Relaxed structures: Au6Ag2Ge

Films of Au6Ag2Ge with (010) faces were cut to different thicknesses. Each has the bulk's composition, and bare surfaces. Indices refer to the conventional cell of the ordered crystal (Cmmm). The in-plane lattice was held at the bulk's, and all atoms relaxed.

Au6Ag2Ge (Cmmm), relaxed in PBEsol:
{"group": "Cmmm", "cell": {"a": 7.884, "b": 14.057, "c": 2.817}, "sites": [["Ag", "4i", 0, 0.3159, 0], ["Au", "4g", 0.1733, 0.5, 0], ["Au", "8q", 0.18, 0.1607, 0.5], ["Ge", "2d", 0, 0, 0.5]]}

Au6Ag2Ge (Cmmm), relaxed in r2SCAN+SOC:
{"group": "Cmmm", "cell": {"a": 7.992, "b": 14.121, "c": 2.831}, "sites": [["Ag", "4i", 0, 0.3158, 0], ["Au", "4g", 0.1716, 0.5, 0], ["Au", "8q", 0.1799, 0.1607, 0.5], ["Ge", "2d", 0, 0, 0.5]]}

The (010) surface of Au6Ag2Ge (Cmmm), 7.0 Å film, relaxed in r2SCAN:
9
Lattice="2.8407 0 0 0 7.9937 0 0 0 18.1762" pbc="T T F"
Ag 0 0 6.573
Au 1.421 2.537 6.769
Au 1.421 5.457 6.769
Au 0 1.389 9.088
Ge 1.421 3.997 9.088
Au 0 6.605 9.088
Au 1.421 2.537 11.407
Au 1.421 5.457 11.407
Ag 0 0 11.603

The (010) surface of Au6Ag2Ge (Cmmm), 7.0 Å film, relaxed in PBEsol:
9
Lattice="2.8171 0 0 0 7.8838 0 0 0 18.1762" pbc="T T F"
Ag 0 0 6.617
Au 1.409 2.504 6.787
Au 1.409 5.379 6.787
Au 0 1.39 9.088
Ge 1.409 3.942 9.088
Au 0 6.494 9.088
Au 1.409 2.504 11.389
Au 1.409 5.379 11.389
Ag 0 0 11.56

The (010) surface of Au6Ag2Ge (Cmmm), 7.0 Å film, relaxed in r2SCAN+SOC:
9
Lattice="2.8313 0 0 0 7.9904 0 0 0 18.1762" pbc="T T F"
Ag 0 0 6.581
Au 1.416 2.537 6.791
Au 1.416 5.454 6.791
Au 0 1.387 9.088
Ge 1.416 3.995 9.088
Au 0 6.603 9.088
Au 1.416 2.537 11.386
Au 1.416 5.454 11.386
Ag 0 0 11.595

The (010) surface of Au6Ag2Ge (Cmmm), 14.1 Å film, relaxed in r2SCAN:
18
Lattice="2.8407 0 0 0 7.9937 0 0 0 25.2038" pbc="T T F"
Ag 0.001 0 6.578
Au 1.421 2.518 6.734
Au 1.421 5.476 6.734
Ge 1.421 3.997 8.981
Au 0.001 1.377 9.114
Au 0.001 6.617 9.114
Au 1.421 2.565 11.328
Au 1.421 5.429 11.328
Ag 0.001 0 11.706
Ag 0.001 3.997 13.498
Au 1.421 1.432 13.876
Au 1.421 6.562 13.876
Au 0.001 2.62 16.09
Au 0.001 5.374 16.09
Ge 1.421 0 16.223
Au 1.421 1.479 18.47
Au 1.421 6.514 18.47
Ag 0.001 3.997 18.626

The (010) surface of Au6Ag2Ge (Cmmm), 14.1 Å film, relaxed in PBEsol:
18
Lattice="2.8171 0 0 0 7.8838 0 0 0 25.2038" pbc="T T F"
Ag 0.001 0 6.639
Au 1.409 2.488 6.782
Au 1.409 5.396 6.782
Ge 1.409 3.942 9.013
Au 0.001 1.373 9.137
Au 0.001 6.51 9.137
Au 1.409 2.529 11.341
Au 1.409 5.354 11.341
Ag 0.001 0 11.705
Ag 0.001 3.942 13.499
Au 1.409 1.412 13.863
Au 1.409 6.471 13.863
Au 0.001 2.568 16.067
Au 0.001 5.315 16.067
Ge 1.409 0 16.19
Au 1.409 1.454 18.422
Au 1.409 6.43 18.422
Ag 0.001 3.942 18.565

The (010) surface of Au6Ag2Ge (Cmmm), 14.1 Å film, relaxed in r2SCAN+SOC:
18
Lattice="2.8313 0 0 0 7.9904 0 0 0 25.2038" pbc="T T F"
Ag 0.001 0 6.593
Au 1.416 2.518 6.767
Au 1.416 5.473 6.767
Ge 1.416 3.995 9
Au 0.001 1.374 9.127
Au 0.001 6.617 9.127
Au 1.416 2.564 11.331
Au 1.416 5.426 11.331
Ag 0.001 0 11.709
Ag 0.001 3.995 13.495
Au 1.416 1.431 13.872
Au 1.416 6.559 13.872
Au 0.001 2.621 16.077
Au 0.001 5.369 16.077
Ge 1.416 0 16.204
Au 1.416 1.477 18.436
Au 1.416 6.513 18.436
Ag 0.001 3.995 18.611

The (010) surface of Au6Ag2Ge (Cmmm), 21.1 Å film, relaxed in r2SCAN:
27
Lattice="2.8407 0 0 0 7.9937 0 0 0 32.2314" pbc="T T F"
Ag 2.84 0 6.549
Au 1.42 2.525 6.695
Au 1.42 5.468 6.695
Ge 1.421 3.997 8.948
Au 0 1.38 9.08
Au 0 6.614 9.08
Au 1.421 2.568 11.302
Au 1.421 5.426 11.302
Ag 0 0 11.668
Ag 0 3.997 13.494
Au 1.421 1.444 13.843
Au 1.421 6.549 13.843
Ge 1.421 0 16.116
Au 0.001 2.631 16.116
Au 0.001 5.363 16.116
Au 1.421 1.444 18.388
Au 1.421 6.549 18.388
Ag 0.001 3.997 18.737
Ag 0.001 0 20.564
Au 1.422 2.568 20.93
Au 1.422 5.426 20.93
Au 0.001 1.38 23.151
Au 0.001 6.614 23.151
Ge 1.421 3.997 23.284
Au 1.422 2.525 25.536
Au 1.422 5.468 25.536
Ag 0.002 0 25.682

The (010) surface of Au6Ag2Ge (Cmmm), 21.1 Å film, relaxed in PBEsol:
27
Lattice="2.8171 0 0 0 7.8838 0 0 0 32.2314" pbc="T T F"
Ag 2.816 0 6.646
Au 1.408 2.495 6.782
Au 1.408 5.389 6.782
Ge 1.41 3.942 9.015
Au 0 1.375 9.14
Au 0 6.509 9.14
Au 1.409 2.532 11.347
Au 1.409 5.352 11.347
Ag 0 0 11.705
Ag 0 3.942 13.522
Au 1.409 1.425 13.866
Au 1.409 6.459 13.866
Ge 1.409 0 16.116
Au 0.001 2.581 16.116
Au 0.001 5.302 16.116
Au 1.409 1.425 18.365
Au 1.409 6.459 18.365
Ag 0.001 3.942 18.71
Ag 0.001 0 20.526
Au 1.41 2.532 20.885
Au 1.41 5.352 20.885
Au 0.002 1.375 23.091
Au 0.002 6.509 23.091
Ge 1.409 3.942 23.217
Au 1.411 2.495 25.449
Au 1.411 5.389 25.449
Ag 0.002 0 25.585

The (010) surface of Au6Ag2Ge (Cmmm), 21.1 Å film, relaxed in r2SCAN+SOC:
27
Lattice="2.8313 0 0 0 7.9904 0 0 0 32.2314" pbc="T T F"
Ag 0 0 6.581
Au 1.416 2.525 6.747
Au 1.416 5.465 6.747
Ge 1.416 3.995 8.982
Au 0 1.377 9.11
Au 0 6.613 9.11
Au 1.416 2.567 11.321
Au 1.416 5.424 11.321
Ag 0 0 11.689
Ag 0 3.995 13.505
Au 1.416 1.444 13.856
Au 1.416 6.547 13.856
Ge 1.416 0 16.116
Au 0.001 2.631 16.116
Au 0.001 5.36 16.116
Au 1.417 1.444 18.375
Au 1.417 6.547 18.375
Ag 0.001 3.995 18.727
Ag 0.001 0 20.542
Au 1.417 2.567 20.911
Au 1.417 5.424 20.911
Au 0.001 1.377 23.122
Au 0.001 6.613 23.122
Ge 1.417 3.995 23.249
Au 1.417 2.525 25.485
Au 1.417 5.465 25.485
Ag 0.001 0 25.65
